Relaxed structures: Ge2Si3

Films of Ge2Si3 with (110) faces were cut to different thicknesses. Hydrogen caps every broken bond. Indices refer to the conventional cell of the ordered crystal (C2/c). On the cubic axes of the simpler crystal in which Si and Ge aren't told apart, (110) is of the type {531}. The in-plane lattice was held at the bulk's, and all atoms relaxed.

The (110) surface of Ge2Si3 (C2/c), 4.7 Å film, hydrogen-capped, relaxed in HSE06 (VASP):
20
Lattice="6.7617 0.0002 0 -1.1288 6.6714 0 0 0 19.0959" pbc="T T F"
H 5.648 3.049 6.592
H 0.179 0.082 6.742
H 3.472 5.988 6.689
H 2.267 1.402 7.387
H 1.705 5.019 7.484
Ge 4.746 5.98 7.529
Si 5.637 3.792 7.887
Si 1.083 4.175 8.54
Ge 2.275 2.126 8.74
Si 4.522 2.465 9.457
Si 5.622 0.397 9.639
Ge 1.106 0.736 10.356
Si 1.171 5.358 10.556
Si 3.378 5.742 11.209
Ge 4.268 3.554 11.567
H 0.548 4.515 11.612
H 1.115 1.46 11.709
H 3.203 2.78 12.354
H 5.543 3.546 12.407
H 3.367 6.485 12.503

The (110) surface of Ge2Si3 (C2/c), 4.7 Å film, hydrogen-capped, relaxed in PBEsol (GPAW):
20
Lattice="6.7725 -0.0009 0 -1.1316 6.6827 0 0 0 19.0959" pbc="T T F"
H 5.665 3.057 6.562
H 0.182 0.108 6.745
H 3.441 6 6.703
H 2.25 1.379 7.364
H 1.734 5.044 7.476
Ge 4.748 5.99 7.544
Si 5.651 3.798 7.878
Si 1.088 4.187 8.536
Ge 2.275 2.126 8.736
Si 4.531 2.466 9.443
Si 5.629 0.399 9.653
Ge 1.111 0.74 10.36
Si 1.167 5.362 10.56
Si 3.377 5.75 11.218
Ge 4.28 3.558 11.552
H 0.521 4.505 11.62
H 1.137 1.487 11.732
H 3.205 2.758 12.351
H 5.587 3.548 12.393
H 3.363 6.491 12.534

The (110) surface of Ge2Si3 (C2/c), 4.7 Å film, hydrogen-capped, relaxed in r2SCAN (VASP):
20
Lattice="6.7634 -0.0005 0 -1.1297 6.6719 0 0 0 19.0959" pbc="T T F"
H 5.647 3.05 6.589
H 3.487 6.008 6.679
H 0.191 0.083 6.76
H 2.271 1.4 7.392
H 1.707 5.018 7.485
Ge 4.75 5.981 7.535
Si 5.636 3.791 7.884
Si 1.082 4.175 8.54
Ge 2.276 2.127 8.743
Si 4.523 2.464 9.456
Si 5.623 0.397 9.64
Ge 1.107 0.734 10.352
Si 1.171 5.358 10.556
Si 3.38 5.742 11.212
Ge 4.266 3.552 11.561
H 0.546 4.516 11.611
H 1.112 1.462 11.704
H 3.191 2.779 12.336
H 5.53 3.526 12.417
H 3.37 6.483 12.507

The (110) surface of Ge2Si3 (C2/c), 9.3 Å film, hydrogen-capped, relaxed in HSE06 (VASP):
30
Lattice="6.7617 0.0002 0 -1.1288 6.6714 0 0 0 23.7609" pbc="T T F"
H 5.684 3.087 6.533
H 3.474 6.015 6.7
H 0.182 0.107 6.753
H 2.231 1.382 7.41
H 1.728 5.021 7.522
Ge 4.754 5.992 7.534
Si 5.643 3.797 7.846
Si 1.075 4.173 8.558
Ge 2.262 2.117 8.759
Si 4.525 2.469 9.413
Si 5.618 0.4 9.654
Ge 1.109 0.745 10.421
Si 1.136 5.322 10.602
Si 3.361 5.741 11.229
Ge 4.483 3.634 11.501
Ge 0.026 3.995 12.26
Si 1.147 1.888 12.532
Si 3.372 2.306 13.159
Ge 4.528 0.213 13.339
Si 0.019 0.557 14.107
Si -0.017 5.16 14.347
Ge 2.246 5.511 15.002
Si 3.433 3.455 15.203
Si 5.627 3.832 15.915
Ge -0.246 1.637 16.227
H 2.78 2.608 16.239
H 2.277 6.247 16.351
H 5.455 0.85 17.008
H 1.035 1.613 17.061
H 5.586 4.541 17.227

The (110) surface of Ge2Si3 (C2/c), 9.3 Å film, hydrogen-capped, relaxed in PBEsol (GPAW):
30
Lattice="6.7725 -0.0009 0 -1.1316 6.6827 0 0 0 23.7609" pbc="T T F"
H 5.687 3.085 6.513
H 0.184 0.126 6.744
H 3.441 6.021 6.705
H 2.224 1.359 7.383
H 1.75 5.044 7.503
Ge 4.753 5.999 7.54
Si 5.652 3.802 7.842
Si 1.08 4.184 8.547
Ge 2.265 2.118 8.751
Si 4.532 2.47 9.41
Si 5.625 0.401 9.659
Ge 1.112 0.746 10.417
Si 1.138 5.33 10.596
Si 3.362 5.75 11.23
Ge 4.489 3.64 11.503
Ge 0.025 4.001 12.258
Si 1.153 1.891 12.53
Si 3.376 2.311 13.165
Ge 4.534 0.212 13.344
Si 0.021 0.557 14.102
Si -0.018 5.17 14.35
Ge 2.25 5.522 15.01
Si 3.435 3.457 15.214
Si 5.635 3.838 15.919
Ge -0.239 1.642 16.22
H 2.764 2.597 16.258
H 2.29 6.282 16.378
H 5.462 0.832 17.017
H 1.074 1.62 17.056
H 5.599 4.555 17.248

The (110) surface of Ge2Si3 (C2/c), 9.3 Å film, hydrogen-capped, relaxed in r2SCAN (VASP):
30
Lattice="6.7634 -0.0005 0 -1.1297 6.6719 0 0 0 23.7609" pbc="T T F"
H 5.671 3.087 6.533
H 3.49 6.037 6.692
H 0.196 0.106 6.775
H 2.241 1.379 7.411
H 1.726 5.019 7.515
Ge 4.758 5.993 7.544
Si 5.64 3.796 7.846
Si 1.074 4.173 8.552
Ge 2.264 2.119 8.759
Si 4.524 2.469 9.416
Si 5.619 0.401 9.658
Ge 1.11 0.745 10.418
Si 1.136 5.323 10.598
Si 3.36 5.74 11.233
Ge 4.483 3.633 11.504
Ge 0.026 3.995 12.257
Si 1.149 1.889 12.528
Si 3.373 2.306 13.163
Ge 4.528 0.212 13.343
Si 0.02 0.555 14.103
Si -0.015 5.16 14.345
Ge 2.245 5.51 15.002
Si 3.435 3.456 15.208
Si 5.632 3.832 15.915
Ge -0.249 1.635 16.217
H 2.783 2.61 16.246
H 2.268 6.25 16.35
H 5.442 0.851 16.986
H 1.019 1.592 17.068
H 5.601 4.541 17.228

The (110) surface of Ge2Si3 (C2/c), 14.0 Å film, hydrogen-capped, relaxed in HSE06 (VASP):
40
Lattice="6.7617 0.0002 0 -1.1288 6.6714 0 0 0 28.4258" pbc="T T F"
H 5.674 3.082 6.544
H 3.475 6.011 6.702
H 0.182 0.105 6.768
H 2.252 1.393 7.388
H 1.722 5.024 7.512
Ge 4.75 5.988 7.544
Si 5.642 3.794 7.855
Si 1.078 4.173 8.551
Ge 2.269 2.119 8.743
Si 4.524 2.467 9.425
Si 5.615 0.398 9.663
Ge 1.115 0.745 10.4
Si 1.138 5.323 10.594
Si 3.359 5.737 11.241
Ge 4.481 3.63 11.518
Ge 0.031 3.998 12.256
Si 1.15 1.888 12.508
Si 3.363 2.303 13.178
Ge 4.517 0.205 13.36
Si 0.02 0.56 14.078
Si -0.019 5.164 14.347
Ge 2.247 5.519 15.066
Si 3.4 3.421 15.248
Si 5.614 3.836 15.918
Ge -0.029 1.726 16.17
Ge 2.283 2.094 16.908
Si 2.276 6.658 17.185
Si 5.625 0.401 17.831
Ge 5.648 4.979 18.025
Si 1.148 5.326 18.763
Si 2.239 3.257 19.001
Ge 4.495 3.605 19.683
Si 5.685 1.551 19.875
Si 1.121 1.93 20.57
H 5.042 0.7 20.914
Ge 0.885 6.407 20.882
H 4.512 4.331 21.038
H -0.18 5.619 21.657
H 2.16 6.384 21.724
H 1.09 2.641 21.882

The (110) surface of Ge2Si3 (C2/c), 14.0 Å film, hydrogen-capped, relaxed in PBEsol (GPAW):
40
Lattice="6.7725 -0.0009 0 -1.1316 6.6827 0 0 0 28.4258" pbc="T T F"
H 5.676 3.08 6.517
H 3.441 6.019 6.701
H 0.185 0.124 6.757
H 2.24 1.367 7.361
H 1.743 5.045 7.487
Ge 4.748 5.995 7.544
Si 5.649 3.799 7.845
Si 1.081 4.184 8.536
Ge 2.268 2.119 8.733
Si 4.529 2.468 9.416
Si 5.62 0.398 9.663
Ge 1.115 0.746 10.395
Si 1.14 5.33 10.585
Si 3.358 5.745 11.237
Ge 4.486 3.636 11.512
Ge 0.028 4.003 12.25
Si 1.152 1.89 12.506
Si 3.367 2.306 13.178
Ge 4.524 0.206 13.36
Si 0.021 0.56 14.079
Si -0.02 5.174 14.347
Ge 2.25 5.527 15.066
Si 3.407 3.426 15.248
Si 5.621 3.843 15.92
Ge -0.027 1.73 16.176
Ge 2.287 2.096 16.914
Si 2.284 6.67 17.189
Si 5.634 0.403 17.841
Ge 5.658 4.987 18.031
Si 1.153 5.335 18.763
Si 2.244 3.264 19.01
Ge 4.506 3.613 19.693
Si 5.693 1.549 19.89
Si 1.124 1.934 20.581
H 5.031 0.687 20.939
Ge 0.894 6.42 20.881
H 4.533 4.365 21.065
H -0.184 5.61 21.669
H 2.201 6.397 21.725
H 1.097 2.652 21.909

The (110) surface of Ge2Si3 (C2/c), 14.0 Å film, hydrogen-capped, relaxed in r2SCAN (VASP):
40
Lattice="6.7634 -0.0005 0 -1.1297 6.6719 0 0 0 28.4258" pbc="T T F"
H 5.661 3.083 6.539
H 3.487 6.033 6.692
H 0.193 0.105 6.786
H 2.256 1.389 7.391
H 1.718 5.022 7.503
Ge 4.751 5.99 7.549
Si 5.637 3.793 7.852
Si 1.074 4.174 8.545
Ge 2.266 2.121 8.744
Si 4.521 2.468 9.425
Si 5.614 0.399 9.664
Ge 1.112 0.746 10.398
Si 1.137 5.324 10.59
Si 3.356 5.736 11.242
Ge 4.481 3.631 11.517
Ge 0.029 3.999 12.252
Si 1.149 1.889 12.505
Si 3.364 2.302 13.178
Ge 4.518 0.206 13.361
Si 0.02 0.56 14.08
Si -0.018 5.164 14.346
Ge 2.247 5.517 15.065
Si 3.401 3.422 15.248
Si 5.616 3.835 15.921
Ge -0.028 1.725 16.174
Ge 2.284 2.092 16.908
Si 2.279 6.659 17.184
Si 5.628 0.399 17.836
Ge 5.653 4.978 18.027
Si 1.151 5.325 18.762
Si 2.244 3.256 19.001
Ge 4.499 3.603 19.682
Si 5.691 1.55 19.881
Si 1.128 1.93 20.574
H 5.047 0.702 20.923
Ge 0.884 6.406 20.877
H 4.509 4.334 21.035
H -0.192 5.62 21.64
H 2.148 6.362 21.734
H 1.104 2.641 21.887
